Cubic Nb3Mo5 from first principles

The starting structure is a calculated one from the Alexandria database (agm005535016).

How was it computed?
Structure relaxed by r2SCAN in the program VASP. Relaxed separately: PBEsol (VASP).

Computing times, on virtual CPUs of a shared Intel Xeon server
Method | k-points | One run
r2SCAN (VASP) | 9×9×9 | not given
PBEsol (VASP) | 9×9×9 | not given
revTPSS (VASP) | 9×9×9 | not given
mBEEF (VASP) | 9×9×9 | not given
PBEsol+DMFT (w2dynamics) | 12×12×12 | 22 min on 8 CPUs
One run is the wall time to compute the 8-atom cell from scratch, at fixed geometry with those k-points, plus any analysis of its bands, orbitals and charges, which differs between methods. DMFT's k-points and times are for primitive cells, which can have fewer atoms, and one run covers its bands and all the iterations of its loop.

The thermal expansion is from quasi-harmonic theory to first order, for the perfect crystal. Against 74 measured crystals, r2SCAN's mean coefficient was typically 10% off, and one time in ten 30% or more. PBEsol's was no worse, at 9% and 21%. The phonons were computed in supercells, with k-meshes of their own and a smearing of 0.3 eV. The learned potential's expansion is only a rough guide: typically 10% off PBEsol's, and at times a third or more. A metal's electrons add a small part, which the learned potential leaves out. The heat capacity is that of harmonic phonons and any free electrons at the static lattice, with the work of expansion. Against 65 measured crystals, the heat capacity in r2SCAN or PBEsol was typically 1.5% off, and one time in ten 5% or more.

Where are the atoms?
The crystal is cubic (Im-3m). Its primitive cell in extended XYZ format, in Å:
8
Lattice="-3.2023 3.2023 3.2023 3.2023 -3.2023 3.2023 3.2023 3.2023 -3.2023" pbc="T T T"
Nb 3.202 0 0
Nb 0 3.202 0
Nb 0 0 3.202
Mo 0 0 0
Mo 1.601 1.601 1.601
Mo -1.601 1.601 1.601
Mo 1.601 1.601 -1.601
Mo 1.601 -1.601 1.601

What does the calculation predict?
Property | r2SCAN | PBEsol
Formation energy (eV/atom) | −0.119 | −0.116
Volume per atom (Å³) | 16.42 | 16.03
Mean linear thermal expansion coefficient at 300 K (10⁻⁶/K) | 5.11 | 5.00
Heat capacity at constant pressure at 300 K (J/(K·mol of atoms)) | 23.7 | 23.7

It has no band gap in r2SCAN, and the states at the Fermi level are mainly Mo d and Nb d. Dynamical mean-field theory (PBEsol+DMFT in w2dynamics; U = 3.2 eV and J = 0.53 eV on Mo d; U = 3 eV and J = 0.48 eV on Nb d) describes the paramagnet at 600 K. Such results depend on U and J. The paramagnet is a Fermi liquid. It has a mass enhancement of 1.1 and no large unscreened d moment.

What is known of its stability?
At 0 K, r2SCAN finds no imaginary vibration at the zone centre.